HfSnPtS2Se4 (Cm)

HfSnPtS2Se4 was derived from Sn2PtS2Se4 (Cm; itself made from SnSe2 by substitution) by replacing 50% of the Sn by Hf in an ordered pattern.

How was it computed?
We optimised the atoms and lattice with plane-wave r2SCAN+D3(BJ) in VASP, keeping the symmetry. We then ran the hybrid HSE06+D3(BJ) (VASP) on the result.

Computing times, on virtual CPUs of a shared AMD EPYC server
Method | k-points | One run
r2SCAN+D3(BJ) (VASP) | 7×7×3 | not given
r2SCAN+D3(BJ) (GPAW) | 7×7×3 | 11 min on 8 CPUs
GLLB-SC (GPAW) | 7×7×3 | 2.9 min on 4 CPUs
TASK (GPAW) | 7×7×3 | 6.2 min on 8 CPUs
M11 (VASP) | 4×4×2 | not given
HSE06+D3(BJ) (VASP) | 4×4×2 | not given
One run is the wall time to compute the 9-atom cell from scratch, at fixed geometry with those k-points, plus any analysis of its bands, orbitals and charges, which differs between methods.

Spin-orbit coupling is left out of the properties listed below, though the crystal holds Pt. The formation energy's elemental references include the S8 molecule.

Where are the atoms?
The crystal is monoclinic, Cm (No. 8), with a = 13.772 Å, b = 3.701 Å, c = 8.570 Å, β = 105.8°. Its sites are S 2a (0.1846, 0, 0.129), 2a (0.8054, 0, 0.846); Se 2a (0.4655, 0, 0.199), 2a (0.5321, 0, 0.798), 2a (0.8655, 0, 0.497), 2a (0.1540, 0, 0.545); Hf 2a (0.9871, 0, 0.983); Sn 2a (0.6669, 0, 0.324); Pt 2a (0.3388, 0, 0.678).

What is known of its stability?
At 0 K, the machine-learned potential MACE-MPA-0+D3(BJ) finds no imaginary vibration in a supercell of 36 atoms. Its r2SCAN+D3(BJ) energy of mixing from Sn2PtS2Se4 and Hf2PtS2Se4 in the Cm structure is +10 meV/atom.

What does the calculation predict?
Property | Method and value
Band gap (eV) | r2SCAN+D3(BJ) gives 1.08, HSE06+D3(BJ) gives 1.56
Formation energy (eV/atom) | r2SCAN+D3(BJ) gives −0.839
Volume per atom (Å³) | r2SCAN+D3(BJ) gives 23.36

In r2SCAN+D3(BJ) the gap is indirect; the valence edge is mainly Se p; the conduction edge is mainly Pt d and Se p. M11 typically makes a semiconductor's gap 4.2 eV too wide. The hybrid M11 in the program VASP disagrees on the band gap, giving 5.73 eV.